Crystal record: SbGaPAs (P3m1)

This crystal was derived from InGaPAs (P3m1; itself made from GaAs by substitution) by replacing In by Sb.

We optimised the atoms and lattice with plane-wave PBEsol in VASP, keeping the symmetry. For comparison we relaxed it with the machine-learned potential PET-OMat-S.

Computing times, on virtual CPUs of a shared server
Method | k-points | One run
PBEsol (VASP) | 10×10×5 | not given
r2SCAN+D3(BJ) (GPAW) | 10×10×5 | 2.3 min on 2 CPUs
PET-OMat-S | n/a | under 1 s on 1 CPU
One run is the wall time to compute the 4-atom cell from scratch, at fixed geometry with those k-points, plus any analysis of its bands, orbitals and charges, which differs between methods.

The cell's proportions changed by 30% as it relaxed. A machine-learned potential finds that this structure, once disturbed, distorts and gains at least 35 meV per atom. The formation energy's elemental references include orthorhombic P.

The crystal is trigonal (P3m1). Its primitive cell in POSCAR format:
SbGaPAs
1.0
3.8518 0 0
-1.9259 3.3357 0
0 0 8.3056
P Ga As Sb
1 1 1 1
Direct
0.6667 0.3333 0.9263
0.3333 0.6667 0.0015
0.3333 0.6667 0.3196
0.6667 0.3333 0.5007

Ga has 1 As at 2.64 and 3 P at 2.31 Å; Sb has 3 As at 2.68 Å.

At 0 K, PBEsol finds no imaginary vibration at the zone centre, though PET-OMat-S finds it unstable against strain. In PBEsol it is unstable against its elements.

Property | Method and value
Formation energy (eV/atom) | PBEsol gives 0.028, PET-OMat-S gives −0.012
Volume per atom (Å³) | PBEsol gives 26.68, PET-OMat-S gives 28.72
Highest TO phonon at Γ (cm⁻¹) | PBEsol gives 378, PET-OMat-S gives 355

It has no band gap in PBEsol.